Relaxed structures: Pt3Cu2Al10

One point defect at a time was put into Pt3Cu2Al10: Al vacancy (site 2 of 5); Al-on-Pt antisite (site 1 of 2). The perfect cell has 45 atoms. Its lattice was held, and the atoms relaxed.

A neutral Al vacancy (site 2 of 5) in Pt3Cu2Al10 (C2/m), 45-atom cell, relaxed in r2SCAN:
44
Lattice="0 7.1374 0 -6.1812 3.5687 0 0 -2.3791 16.9549" pbc="T T T"
Al -4.121 2.35 0.808
Al -6.159 5.958 0.812
Al -2.082 5.958 0.812
Pt -2.045 1.196 1.726
Pt -4.121 4.737 1.726
Pt -0.016 4.764 1.726
Al 0 -0.002 2.598
Al -2.06 3.567 2.598
Al -4.121 7.135 2.586
Al -2.061 1.188 4.298
Al -4.121 4.757 4.298
Al -6.18 8.325 4.298
Cu -0.001 -0.002 5.096
Cu -2.06 3.566 5.096
Cu -4.121 7.136 5.091
Al -4.121 2.376 5.928
Al -6.178 5.946 5.925
Al -2.063 5.946 5.925
Al -0.008 -0.006 7.582
Al -2.052 3.563 7.582
Al -4.121 7.149 7.581
Pt -4.121 2.39 8.493
Pt -6.173 5.942 8.492
Pt -2.069 5.942 8.492
Al -2.062 1.19 9.371
Al -4.121 4.758 9.376
Al -6.18 8.328 9.371
Al -4.121 2.384 11.056
Al -6.18 5.949 11.057
Al -2.062 5.949 11.057
Cu -2.061 1.191 11.856
Cu -4.121 4.76 11.891
Cu 0 4.76 11.856
Al -6.177 3.57 12.673
Al -2.065 3.57 12.673
Al -4.121 7.137 12.674
Al -2.06 1.192 14.349
Al 0 4.761 14.349
Pt -6.164 3.583 15.223
Pt -2.078 3.583 15.223
Pt -4.121 7.119 15.217
Al -4.121 2.344 16.098
Al -0.029 2.403 16.098
Al -2.032 5.971 16.098

A neutral Al vacancy (site 2 of 5) in Pt3Cu2Al10 (C2/m), 45-atom cell, relaxed in PBEsol:
44
Lattice="-0.0001 7.1275 0.0001 -6.1725 3.5638 -0.0001 0.0003 -2.3757 16.9288" pbc="T T T"
Al -4.115 2.35 0.805
Al -6.153 5.949 0.808
Al -2.077 5.949 0.808
Pt -2.043 1.194 1.723
Pt -4.115 4.732 1.723
Pt -0.014 4.757 1.723
Al 0 -0.002 2.594
Al -2.057 3.562 2.594
Al -4.115 7.125 2.583
Al -2.058 1.186 4.291
Al -4.115 4.75 4.291
Al -6.171 8.314 4.291
Cu -0.001 -0.003 5.087
Cu -2.057 3.561 5.087
Cu -4.115 7.126 5.083
Al -4.115 2.374 5.917
Al -6.17 5.937 5.914
Al -2.06 5.937 5.914
Al -0.007 -0.005 7.57
Al -2.05 3.559 7.57
Al -4.115 7.138 7.569
Pt -4.115 2.386 8.479
Pt -6.164 5.934 8.478
Pt -2.066 5.934 8.478
Al -2.059 1.189 9.358
Al -4.115 4.751 9.368
Al -6.171 8.316 9.358
Al -4.115 2.379 11.04
Al 0 2.378 11.041
Al -2.058 5.942 11.041
Cu -2.058 1.189 11.84
Cu 0 4.753 11.84
Cu -4.115 4.753 11.879
Al -6.162 3.569 12.657
Al -2.068 3.569 12.657
Al -4.115 7.12 12.658
Al -2.057 1.191 14.331
Al 0 4.755 14.331
Pt -6.148 3.583 15.196
Pt -2.081 3.582 15.196
Pt -4.115 7.102 15.191
Al -4.115 2.343 16.069
Al -0.027 2.399 16.069
Al -2.03 5.962 16.069

A neutral Al-on-Pt antisite (site 1 of 2) in Pt3Cu2Al10 (C2/m), 45-atom cell, relaxed in r2SCAN:
45
Lattice="0 7.1374 0 -6.1812 3.5687 0 0 -2.3791 16.9549" pbc="T T T"
Al -4.121 2.302 0.787
Al -0.064 2.415 0.788
Al -1.996 5.984 0.788
Pt -2.06 1.188 1.736
Pt 0 4.757 1.736
Al -4.121 4.756 1.753
Al -0.075 -0.045 2.649
Al -1.985 3.524 2.649
Al -4.121 7.219 2.65
Al -2.062 1.192 4.319
Al -6.18 8.329 4.319
Al -4.121 4.762 4.384
Cu -6.177 3.574 5.113
Cu -2.064 3.574 5.113
Cu -4.121 7.136 5.112
Al -4.121 2.369 5.93
Al -0.008 2.388 5.932
Al -2.052 5.957 5.932
Al -6.175 3.577 7.588
Al -2.066 3.577 7.588
Al -4.121 7.133 7.587
Pt -4.121 2.377 8.48
Pt -0.004 2.385 8.486
Pt -2.056 5.954 8.486
Al -2.061 1.193 9.366
Al -4.121 4.759 9.363
Al -6.18 8.331 9.366
Al -4.121 2.381 11.041
Al -6.18 5.947 11.042
Al -2.062 5.947 11.042
Cu -2.06 1.189 11.845
Cu -4.121 4.757 11.844
Cu 0 4.758 11.845
Al -6.179 3.567 12.644
Al -2.063 3.567 12.644
Al -4.121 7.138 12.645
Al -2.055 1.182 14.33
Al -4.121 4.765 14.329
Al -0.005 4.751 14.33
Pt 0 -0.004 15.203
Pt -2.06 3.565 15.203
Pt -4.121 7.135 15.205
Al -4.121 2.375 16.05
Al -6.18 5.944 16.12
Al -2.062 5.944 16.12

A neutral Al-on-Pt antisite (site 1 of 2) in Pt3Cu2Al10 (C2/m), 45-atom cell, relaxed in PBEsol:
45
Lattice="-0.0001 7.1275 0.0001 -6.1725 3.5638 -0.0001 0.0003 -2.3757 16.9288" pbc="T T T"
Al -4.115 2.299 0.785
Al -0.064 2.412 0.786
Al -1.993 5.976 0.786
Pt -2.057 1.187 1.736
Al -4.115 4.75 1.749
Pt 0 4.751 1.736
Al -0.074 -0.044 2.649
Al -1.984 3.52 2.649
Al -4.115 7.208 2.648
Al -2.059 1.19 4.316
Al -6.171 8.318 4.316
Al -4.115 4.755 4.38
Cu -6.168 3.569 5.107
Cu -2.062 3.569 5.107
Cu -4.115 7.125 5.106
Al -4.115 2.365 5.92
Al -0.009 2.385 5.922
Al -2.049 5.949 5.922
Al -6.166 3.572 7.578
Al -2.064 3.572 7.578
Al -4.115 7.123 7.578
Pt -4.115 2.373 8.467
Pt -0.004 2.382 8.473
Pt -2.053 5.945 8.473
Al -4.115 4.752 9.349
Al -2.058 1.191 9.352
Al -6.171 8.319 9.352
Al -4.115 2.378 11.024
Al -6.171 5.939 11.026
Al -2.059 5.939 11.026
Cu -2.057 1.187 11.826
Cu -4.115 4.751 11.825
Cu 0 4.751 11.826
Al -6.17 3.562 12.622
Al -2.06 3.562 12.623
Al -4.115 7.128 12.623
Al -2.052 1.181 14.305
Al -0.005 4.745 14.305
Al -4.115 4.758 14.305
Pt 0 -0.004 15.177
Pt -2.057 3.56 15.177
Pt -4.115 7.125 15.179
Al -4.115 2.372 16.024
Al -6.171 5.936 16.093
Al -2.058 5.936 16.093
